Relaxed structures: Fe5CoPtNi

A uniaxial stress strained Fe5CoPtNi along [010]. Positive strain is tensile. Indices refer to the conventional cell of the ordered crystal (Pmmm). On the tetragonal axes of the simpler crystal in which Fe and Co aren't told apart, [010] is of the type <100>. The atoms and the rest of the lattice relaxed, so that the only stress is the imposed one.

Fe5CoPtNi (P4/mmm), -1.6% uniaxial strain along [010], spin-polarized, relaxed in PBEsol (GPAW):
{"group": "Pmmm", "cell": {"a": 3.538, "b": 3.638, "c": 7.27}, "sites": [["Co", "1f", 0.5, 0.5, 0], ["Fe", "1c", 0, 0, 0.5], ["Fe", "2r", 0, 0.5, 0.2321], ["Fe", "2s", 0.5, 0, 0.2343], ["Ni", "1a", 0, 0, 0], ["Pt", "1h", 0.5, 0.5, 0.5]]}

Fe5CoPtNi (P4/mmm), -0.8% uniaxial strain along [010], spin-polarized, relaxed in PBEsol (GPAW):
{"group": "Pmmm", "cell": {"a": 3.567, "b": 3.617, "c": 7.257}, "sites": [["Co", "1f", 0.5, 0.5, 0], ["Fe", "1c", 0, 0, 0.5], ["Fe", "2r", 0, 0.5, 0.2326], ["Fe", "2s", 0.5, 0, 0.2337], ["Ni", "1a", 0, 0, 0], ["Pt", "1h", 0.5, 0.5, 0.5]]}

Fe5CoPtNi (P4/mmm), +0.8% uniaxial strain along [010], spin-polarized, relaxed in PBEsol (GPAW):
{"group": "Pmmm", "cell": {"a": 3.573, "b": 3.624, "c": 7.238}, "sites": [["Co", "1f", 0.5, 0.5, 0], ["Fe", "1c", 0, 0, 0.5], ["Fe", "2r", 0, 0.5, 0.2326], ["Fe", "2s", 0.5, 0, 0.2337], ["Ni", "1a", 0, 0, 0], ["Pt", "1h", 0.5, 0.5, 0.5]]}

Fe5CoPtNi (P4/mmm), +1.6% uniaxial strain along [010], spin-polarized, relaxed in PBEsol (GPAW):
{"group": "Pmmm", "cell": {"a": 3.551, "b": 3.653, "c": 7.233}, "sites": [["Co", "1f", 0.5, 0.5, 0], ["Fe", "1c", 0, 0, 0.5], ["Fe", "2r", 0, 0.5, 0.232], ["Fe", "2s", 0.5, 0, 0.2343], ["Ni", "1a", 0, 0, 0], ["Pt", "1h", 0.5, 0.5, 0.5]]}

Fe5CoPtNi (P4/mmm), +1.6% uniaxial strain along [010], other dimensions held, spin-polarized, relaxed in PBEsol (GPAW):
{"group": "Pmmm", "cell": {"a": 3.596, "b": 3.653, "c": 7.246}, "sites": [["Co", "1f", 0.5, 0.5, 0], ["Fe", "1c", 0, 0, 0.5], ["Fe", "2r", 0, 0.5, 0.2323], ["Fe", "2s", 0.5, 0, 0.2335], ["Ni", "1a", 0, 0, 0], ["Pt", "1h", 0.5, 0.5, 0.5]]}
